Crystal record: IrRhCo2Al4 (P4/mmm)

This crystal was built from RhNiAl2 (Fm-3m) by replacing Ni by Co, then rearranging the Co and Rh atoms into a pattern of space group P4/mmm, then replacing 50% of the Rh by Ir in an ordered pattern.

The geometry is from r2SCAN (VASP, 450 eV cutoff) under symmetry constraints. Values from PBEsol (VASP), the machine-learned potential MACE-MPA-0 and BEEF-vdW (VASP) follow a separate relaxation.

Computing times, on virtual CPUs of a shared Intel Xeon server
Method | k-points | One run
r2SCAN (VASP) | 6×6×6 | not given
PBEsol (VASP) | 6×6×6 | not given
BEEF-vdW (VASP) | 6×6×6 | not given
MACE-MPA-0 | n/a | under 1 s on 1 CPU
PBEsol+DMFT (w2dynamics) | 6×6×6 | 11 min on 16 CPUs
One run is the wall time to compute the 16-atom cell from scratch, at fixed geometry with those k-points, plus any analysis of its bands, orbitals and charges, which differs between methods. DMFT's k-points and times are for primitive cells, which can have fewer atoms, and one run covers its bands and all the iterations of its loop.

r2SCAN tends to overstate a metal's moments. BEEF-vdW is a GGA with nonlocal correlation for dispersion forces, fitted with surface chemistry in mind. The density of states is a broadened average over interpolated bands, and can be 20% or more from the value at the Fermi level itself. The spins were started parallel, and another order may lie lower.

Tetragonal, P4/mmm (No. 123), with a = 5.845 Å, c = 5.846 Å
Al 8r (0.251, 0.251, 0.258)
Co 1a (0, 0, 0), 2e (0, 1/2, 1/2), 1d (1/2, 1/2, 1/2)
Ir 1c (1/2, 1/2, 0), 1b (0, 0, 1/2)
Rh 2f (0, 1/2, 0)

Formation energy (eV/atom): PBEsol gives −0.805, MACE-MPA-0 gives −0.800, BEEF-vdW gives −0.796
Spin moment per atom (μB): PBEsol gives 0.04, BEEF-vdW gives 0.05
Volume per atom (Å³): PBEsol gives 12.36, MACE-MPA-0 gives 12.73, BEEF-vdW gives 12.80
Bulk modulus (GPa): MACE-MPA-0 gives 207
Density of states within 0.4 eV of E_F (states/eV per atom): PBEsol gives 0.37, BEEF-vdW gives 0.35

r2SCAN in the program GPAW has no result, as it didn't converge within the allowed steps. Dynamical mean-field theory (PBEsol+DMFT in w2dynamics; U = 7.3 eV and J = 0.88 eV on Co d; U = 4.5 eV and J = 0.67 eV on Rh d) describes the paramagnet at 600 K. Such results depend on U and J. The paramagnet is a Fermi liquid. It has a mass enhancement of 1.4 and no large unscreened d moment.

At 0 K, MACE-MPA-0 finds no imaginary vibration at the zone centre.